Ti3Rh (Cmcm)

The starting structure is a calculated one from the Open Quantum Materials Database.

The geometry is from r2SCAN (our DFT code, 500 eV cutoff) under symmetry constraints. Values from the hybrid HSE06 (our DFT code), PBEsol (our DFT code) and the machine-learned potential PET-OMat-S follow a separate relaxation.

Computing times, on virtual CPUs of a shared AMD EPYC server
Method | k-points | One run
r2SCAN (our DFT code) | 8×8×9 | 78 s on 1 CPU
PBEsol (our DFT code) | 8×8×9 | 61 s on 1 CPU
mBEEF (VASP) | 8×8×9 | not given
r2SCAN+SOC (our DFT code) | 8×8×9 | 92 s on 2 CPUs
HSE06 (our DFT code) | 7×7×7 | 48 s on 6 CPUs
PET-OMat-S | n/a | under 1 s on 1 CPU
One run is the wall time to compute the 8-atom cell from scratch, at fixed geometry with those k-points, plus any analysis of its bands, orbitals and charges, which differs between methods.

HSE06 tends to make a metal's bands too wide and its moments too large, so a GGA is often nearer to measurement. The density of states is a broadened average over interpolated bands, and can be 20% or more from the value at the Fermi level itself.

The crystal is orthorhombic (Cmcm). Its primitive cell in extended XYZ format, in Å:
8
Lattice="3.1913 -4.4471 0 3.1913 4.4471 0 0 0 4.3994" pbc="T T T"
Ti 3.191 -3.534 3.3
Ti 3.191 3.534 1.1
Ti 4.735 -1.118 3.3
Ti 1.648 1.118 1.1
Ti 4.735 1.118 1.1
Ti 1.648 -1.118 3.3
Rh 3.191 1.148 3.3
Rh 3.191 -1.148 1.1

At 0 K, PBEsol finds no imaginary vibration at the zone centre, though PET-OMat-S finds it unstable against strain.

Property | r2SCAN | HSE06 | PBEsol | PET-OMat-S
Formation energy (eV/atom) | −0.471 | −0.529 | −0.452 | −0.436
Volume per atom (Å³) | 15.61 | 15.57 | 15.18 | 15.83
Bulk modulus (GPa) | 153 | 160 | 157 | n/a
Density of states at E_F (states/eV per atom) | 0.84 | 0.40 | 1.01 | n/a
Shear modulus (GPa) | 65 | 79 | 63 | n/a
Debye temperature from elasticity (K) | 419 | 462 | 412 | n/a
Highest phonon at Γ (cm⁻¹) | n/a | 359 | 309 | 281

It has no band gap in r2SCAN, and the states at the Fermi level are mainly Ti d. It has none in HSE06 either.